Relaxed structures: Rb2TcCl2I4

Films of Rb2TcCl2I4 with (110) faces were cut to different thicknesses. Each has the bulk's composition, and bare surfaces. Indices refer to the conventional cell of the ordered crystal (C2/m). The in-plane lattice was held at the bulk's, and all atoms relaxed.

Rb2TcCl2I4 (C2/m), relaxed in PBEsol:
{"group": "C2/m", "cell": {"a": 12.546, "b": 7.751, "c": 7.909, "beta": 127.96}, "sites": [["Cl", "4i", 0.2336, 0, 0.2709], ["I", "8j", 0.031, 0.245, 0.7908], ["Rb", "4i", 0.2474, 0, 0.702], ["Tc", "2a", 0, 0, 0]]}

The (110) surface of Rb2TcCl2I4 (C2/m), 6.1 Å film, relaxed in r2SCAN:
9
Lattice="7.5447 0.025 0 -3.2892 6.8716 0 0 0 16.3659" pbc="T T F"
I 3.052 0.54 6.371
I 5.492 3.515 6.71
Rb 3.552 6.867 6.943
Cl 1.911 3.916 6.952
Tc 3.39 2.567 8.183
Cl 4.869 1.217 9.414
Rb -0.061 5.138 9.423
I 1.288 1.618 9.655
I 3.728 4.593 9.995

The (110) surface of Rb2TcCl2I4 (C2/m), 6.1 Å film, relaxed in PBEsol:
9
Lattice="7.3731 -0.0008 0 -3.2374 6.7402 0 0 0 16.3659" pbc="T T F"
I 2.989 0.482 6.41
I 5.369 3.447 6.721
Cl 1.814 3.815 6.948
Rb 3.44 6.716 6.944
Tc 3.304 2.502 8.183
Cl 4.794 1.189 9.417
Rb -0.069 5.029 9.422
I 1.239 1.557 9.645
I 3.619 4.522 9.956

The (110) surface of Rb2TcCl2I4 (C2/m), 12.2 Å film, relaxed in r2SCAN:
18
Lattice="7.5447 0.025 0 -3.2892 6.8716 0 0 0 22.4671" pbc="T T F"
I 3.148 0.598 6.312
I 5.578 3.563 6.66
Rb 6.909 0.033 6.829
Cl 1.993 3.941 6.912
Tc 3.494 2.608 8.163
Cl 4.975 1.27 9.381
Rb -0.002 5.151 9.402
I 1.394 1.611 9.598
I 3.795 4.639 9.928
I -1.17 3.036 12.539
I 1.231 6.064 12.869
Rb 2.626 2.524 13.065
Cl -2.35 6.405 13.086
Tc -0.869 5.067 14.304
Rb 6.55 0.795 15.638
Cl 0.632 3.734 15.555
I 4.592 4.137 15.807
I 2.766 0.206 16.155

The (110) surface of Rb2TcCl2I4 (C2/m), 12.2 Å film, relaxed in PBEsol:
18
Lattice="7.3731 -0.0008 0 -3.2374 6.7402 0 0 0 22.4671" pbc="T T F"
I 2.967 0.652 6.461
I 5.345 3.532 6.796
Rb 6.634 0.082 6.896
Cl 1.805 3.957 7.05
Tc 3.286 2.636 8.328
Cl 4.759 1.303 9.539
Rb -0.112 5.142 9.455
I 1.196 1.638 9.663
I 3.632 4.64 10.03
I -1.093 2.867 12.437
I 1.344 5.869 12.804
Cl -2.219 6.204 12.928
Rb 2.651 2.365 13.012
Tc -0.747 4.871 14.139
Cl 0.734 3.55 15.417
Rb 6.516 0.684 15.571
I 4.567 3.974 15.672
I 2.81 0.115 16.006

The (110) surface of Rb2TcCl2I4 (C2/m), 18.3 Å film, relaxed in r2SCAN:
27
Lattice="7.5447 0.025 0 -3.2892 6.8716 0 0 0 28.5684" pbc="T T F"
I 3.177 0.659 6.213
I 5.606 3.63 6.569
Rb 6.933 0.097 6.742
Cl 2.015 4.004 6.818
Tc 3.518 2.67 8.058
Cl 4.996 1.331 9.284
Rb 0.024 5.211 9.344
I 1.418 1.669 9.496
I 3.821 4.699 9.832
I -1.076 3.092 12.478
I 1.314 6.115 12.817
Rb 2.7 2.567 12.943
Cl -2.268 6.433 13.051
Tc -0.765 5.108 14.284
Cl 0.738 3.784 15.517
Rb 6.604 0.803 15.626
I 4.7 4.127 15.752
I 2.835 0.253 16.09
I 2.194 5.543 18.736
I 0.341 1.676 19.073
Rb -1.554 5.005 19.224
Cl 4.308 2.039 19.285
Tc 5.786 0.7 20.51
Rb 2.371 3.273 21.827
Cl 4 6.237 21.751
I 0.409 6.612 21.999
I 6.127 2.711 22.355

The (110) surface of Rb2TcCl2I4 (C2/m), 18.3 Å film, relaxed in PBEsol:
27
Lattice="7.3731 -0.0008 0 -3.2374 6.7402 0 0 0 28.5684" pbc="T T F"
I 3.076 0.643 6.435
I 5.45 3.567 6.763
Rb 6.738 0.095 6.902
Cl 1.903 3.944 7.006
Tc 3.4 2.636 8.271
Cl 4.883 1.322 9.489
Rb -0.01 5.138 9.463
I 1.319 1.638 9.652
I 3.703 4.648 9.998
I -1.079 3.02 12.493
I 1.292 5.993 12.841
Rb 2.619 2.496 12.99
Cl -2.26 6.316 13.044
Tc -0.765 5.005 14.284
Cl 0.73 3.694 15.525
Rb 6.462 0.773 15.578
I 4.551 4.017 15.728
I 2.787 0.25 16.075
I 2.14 5.361 18.57
I 0.389 1.632 18.917
Cl 4.198 1.947 19.08
Rb -1.519 4.872 19.106
Tc 5.681 0.633 20.297
Cl 3.941 6.065 21.562
Rb 2.344 3.174 21.666
I 0.394 6.442 21.805
I 6.006 2.626 22.133
